Relaxed structures: CsHSe

One point defect at a time was put into CsHSe: Se vacancy; Cs vacancy; H interstitial. The perfect cell has 36 atoms. Its lattice was held, and the atoms relaxed.

CsHSe (P-1), relaxed in PBEsol:
{"group": "P-1", "cell": {"a": 4.884, "b": 5.533, "c": 7.386, "alpha": 89.28, "beta": 77.07, "gamma": 89.97}, "sites": [["Cs", "2i", 0.2374, 0.2469, 0.2434], ["H", "2i", 0.4721, 0.7389, 0.4019], ["Se", "2i", 0.2618, 0.2531, 0.7417]]}

CsHSe (P-1), relaxed in r2SCAN:
{"group": "P-1", "cell": {"a": 4.958, "b": 5.654, "c": 7.521, "alpha": 89.66, "beta": 77.3, "gamma": 89.98}, "sites": [["Cs", "2i", 0.2378, 0.2484, 0.2447], ["H", "2i", 0.4788, 0.7449, 0.3931], ["Se", "2i", 0.26, 0.2515, 0.7443]]}

A neutral Se vacancy in CsHSe (P-1), 36-atom cell, relaxed in PBEsol:
35
Lattice="-0.0101 -11.0663 0.0306 6.4047 -5.4242 7.3264 -8.2447 -5.4183 7.0692" pbc="T T T"
Se -0.879 -1.383 1.783
Se -0.849 -6.932 1.851
Cs 1.603 -9.701 1.977
H -1.763 -12.872 2.939
H -1.806 -6.577 2.929
H -1.53 -9.378 4.209
H -1.199 -4.084 4.185
H 3.699 -4.033 4.556
Se -2.333 -4.038 5.137
Cs -4.86 -12.366 5.321
Cs -4.866 -6.766 5.347
Se 2.42 -4.016 5.307
Cs 0.128 -12.154 5.442
Se -2.46 -9.556 5.352
Cs 4.796 -12.159 5.534
Cs 0.17 -6.982 5.464
Cs 4.77 -7.006 5.481
H 2.408 -9.577 5.571
Cs -1.8 -15.106 8.828
Cs 2.992 -9.575 8.81
Cs -6.687 -9.547 8.756
Se -4.213 -12.353 8.946
Se -4.209 -17.845 9.013
Cs 3.064 -15.108 9.021
Cs -1.836 -9.564 8.977
Se 0.623 -17.868 9.099
Se 0.622 -12.348 9.082
H -5.365 -12.2 9.867
H -5.238 -18.154 10.036
H -0.498 -17.856 10.07
H -0.466 -12.398 10.089
H 0.133 -14.902 11.4
H -0.025 -9.426 11.648
Se -0.893 -14.992 12.466
Se -1.111 -20.531 12.699

A neutral Cs vacancy in CsHSe (P-1), 36-atom cell, relaxed in PBEsol:
35
Lattice="-0.0101 -11.0663 0.0306 6.4047 -5.4242 7.3264 -8.2447 -5.4183 7.0692" pbc="T T T"
Cs 1.543 -4.151 1.869
Se -0.994 -12.53 1.977
Se -0.979 -6.851 1.991
H -1.992 -12.878 3.021
H -2.025 -6.542 2.997
H 2.732 -9.57 4.182
H -1.286 -4.05 4.225
H -1.418 -9.519 4.347
H 3.453 -3.945 4.428
Se -2.383 -4.051 5.221
Se -2.508 -9.579 5.35
Se 2.416 -15.114 5.525
Cs -4.867 -12.405 5.502
Cs 0.056 -12.28 5.457
Cs 0.062 -6.876 5.477
Cs -4.863 -6.746 5.502
Se 2.506 -9.581 5.644
Cs -1.936 -15.105 8.945
Cs -1.774 -9.588 8.888
Cs 2.943 -9.581 9.045
Cs 3.124 -15.11 9.123
Se -4.097 -12.167 9.062
Se -4.08 -6.991 9.082
Se 0.599 -17.835 9.186
Se 0.61 -12.396 9.159
H -5.325 -12.845 9.536
H -5.325 -17.372 9.556
H -0.485 -17.845 10.199
H -0.44 -12.42 10.206
H 0.093 -9.337 11.283
H 0.21 -14.972 11.558
Se -0.854 -9.464 12.419
Se -0.878 -14.996 12.565
Cs -3.335 -12.233 12.643
Cs -3.329 -17.765 12.694

A neutral H interstitial in CsHSe (P-1), 36-atom cell, spin-polarized, relaxed in PBEsol:
37
Lattice="-0.0101 -11.0663 0.0306 6.4047 -5.4242 7.3264 -8.2447 -5.4183 7.0692" pbc="T T T"
Se -0.849 -12.376 1.805
Cs 1.558 -4.129 1.795
Se -0.908 -6.837 1.858
H -1.941 -12.333 2.807
H -2.022 -6.912 2.834
H 2.82 -7.325 3.329
H 2.52 -7.805 3.959
H -1.364 -9.466 4.244
H 3.317 -10.035 4.312
H 3.468 -4.061 4.343
H -1.39 -4.048 4.259
Se -2.445 -9.527 5.257
Se -2.465 -4.028 5.281
Se 2.421 -15.038 5.429
Cs -4.848 -12.295 5.371
Se 2.393 -9.584 5.385
Cs -4.874 -6.792 5.381
Cs -0.003 -6.738 5.427
Cs -0.064 -12.331 5.462
Cs -6.704 -14.978 8.752
Cs -1.828 -14.966 8.94
Se -4.205 -12.201 8.91
Cs -1.836 -9.505 8.872
Cs 3.053 -15.05 9.013
Cs 3.076 -9.486 9.036
Se 0.642 -17.792 9.069
Se -4.257 -17.712 9.099
Se 0.694 -12.25 9.082
H -5.376 -17.915 10.052
H -0.438 -17.866 10.083
H -0.418 -12.222 10.062
H 0.18 -9.394 11.449
H 0.125 -14.97 11.53
Cs -3.312 -12.181 12.509
Se -0.899 -9.444 12.464
Cs -3.287 -17.788 12.641
Se -0.936 -14.968 12.565

A neutral H interstitial in CsHSe (P-1), 36-atom cell, spin-polarized, relaxed in r2SCAN:
37
Lattice="-0.0098 -11.3086 0.0691 6.4895 -5.5683 7.4747 -8.3834 -5.5608 7.2391" pbc="T T T"
Se -0.819 -1.36 1.789
Se -0.877 -7.02 1.876
H -1.92 -12.655 2.841
H -1.976 -7.032 2.849
H 2.394 -7.109 3.521
H 2.323 -7.687 4.006
H -1.44 -4.192 4.421
H -1.425 -9.782 4.46
H 3.508 -4.157 4.505
H 3.521 -9.921 4.599
Se -2.516 -9.811 5.443
Se -2.528 -4.154 5.406
Cs -4.961 -12.626 5.46
Cs -4.976 -6.99 5.478
Se 2.437 -4.144 5.509
Cs -0.044 -12.652 5.586
Se 2.424 -9.864 5.575
Cs -0.079 -6.958 5.595
Se -4.14 -12.545 9.029
Cs -6.769 -9.786 9.05
Cs -6.76 -15.383 9.06
Cs -1.814 -15.411 9.144
Cs -1.794 -9.737 9.115
Se -4.288 -18.229 9.233
Cs 3.134 -15.418 9.232
Cs 3.139 -9.756 9.215
Se 0.682 -18.232 9.287
Se 0.695 -12.582 9.265
H -5.386 -18.248 10.208
H -0.423 -12.584 10.218
H -0.409 -18.226 10.27
H 0.127 -9.731 11.828
H 0.087 -15.369 11.855
Se -0.999 -15.379 12.844
Cs -3.425 -12.535 12.808
Se -0.968 -9.726 12.806
Cs -3.425 -18.226 12.913
